Computed properties of BaSnNCl (R3m)

BaSnNCl was modelled from PbSnNCl (R3m; itself made from PbSnS2 by substitution) by replacing Pb by Ba.

How was it computed?
VASP relaxed the cell in PBEsol, with PBE PAW potentials (N, Cl, Sn_d, Ba_sv), a 520 eV cutoff, Gaussian smearing of 0.1 eV. That geometry also served for r2SCAN+D3(BJ) (VASP) and all-electron PW91 (FLEUR). A copy was also relaxed with the machine-learned potential PET-MAD-S 1.6.

Computing times, on virtual CPUs of a shared server
Method | k-points | One run
PBEsol (VASP) | 12×12×12 | not given
PW91 (FLEUR) | 12×12×12 | 12 min on 4 CPUs
r2SCAN+D3(BJ) (VASP) | 12×12×12 | not given
PET-MAD-S 1.6 | n/a | under 1 s on 1 CPU
One run is the wall time to compute the 4-atom cell from scratch, at fixed geometry with those k-points, plus any analysis of its bands, orbitals and charges, which differs between methods.

A machine-learned potential finds that this structure, once disturbed, distorts and gains at least 122 meV per atom. In PBEsol, the valence edge lies off the points of symmetry and was only roughly located, which at times puts the hole mass 10% or more off.

What does the calculation predict?
Property | Method and value
Band gap (eV) | PBEsol gives 1.47, r2SCAN+D3(BJ) gives 1.77, PW91 gives 1.53
Formation energy (eV/atom) | PBEsol gives −0.821, PET-MAD-S 1.6 gives −0.946
Volume per atom (Å³) | PBEsol gives 24.04, PET-MAD-S 1.6 gives 25.38
Harmonic-mean electron mass (m_e) | PW91 gives 0.362
Harmonic-mean hole mass (m_e) | PBEsol gives 0.72, PW91 gives 0.78

In PBEsol the gap is indirect; the conduction edge is mainly Sn p.

What is known of its stability?
At 0 K, PET-MAD-S 1.6 finds it unstable against strain.

Where are the atoms?
{"space_group": "R3m (No. 160, hexagonal axes)", "abc_angstrom": [3.8, 3.8, 23.064], "angles": [90, 90, 120], "sites": [["N", "3a", 0, 0, 0.7534], ["Cl", "3a", 0, 0, 0.2577], ["Sn", "3a", 0, 0, 0.4732], ["Ba", "3a", 0, 0, 0.0157]]}

Ba has 3 Cl at 3.04 and 3 N at 2.74 Å; Sn has 3 N at 2.51 Å.